Computed properties of FeGaCl6 (R3)

The starting structure is that of FeCl3 (R-3), with 1/2 of the Fe replaced by Ga in one ordered arrangement.

Structure relaxed by rev-vdW-DF2 in the program VASP.

Computing times, on virtual CPUs of a shared server
Method | k-points | One run
rev-vdW-DF2 (VASP) | 6×6×6 | 3.2 min on 8 CPUs
One run is the wall time to compute the 8-atom cell from scratch, at fixed geometry with those k-points, plus any analysis of its bands, orbitals and charges, which differs between methods.

rev-vdW-DF2 often misses the gap of magnetic compounds like this one. The spins were started parallel, and another order may lie lower. A review of the runs doubts the band gap, spin moment per atom, volume per atom and formation energy from rev-vdW-DF2 (VASP) and LDA (GPAW), as the run may have ended in a false, metastable or unconverged electronic or spin state.

Formation energy (eV/atom): rev-vdW-DF2 gives −1.017
Spin moment per atom (μB): rev-vdW-DF2 gives 0.12
Volume per atom (Å³): rev-vdW-DF2 gives 21.45

It has no band gap in rev-vdW-DF2. Local-orbital LDA in the program GPAW disagrees on the spin moment per atom, giving 0.56 μB.

The crystal is trigonal (R3). Its primitive cell in POSCAR format:
FeGaCl6
1.0
2.9616 1.7099 5.6486
-2.9616 1.7099 5.6486
0 -3.4198 5.6486
Cl Fe Ga
6 1 1
Direct
0.9387 0.5611 0.268
0.268 0.9387 0.5611
0.4255 0.715 0.0919
0.715 0.0919 0.4255
0.0919 0.4255 0.715
0.5611 0.268 0.9387
0.3334 0.3334 0.3334
0.6663 0.6663 0.6663

Ga has 6 Cl at 2.38 Å; Fe has 6 Cl at 2.26 to 2.27 Å.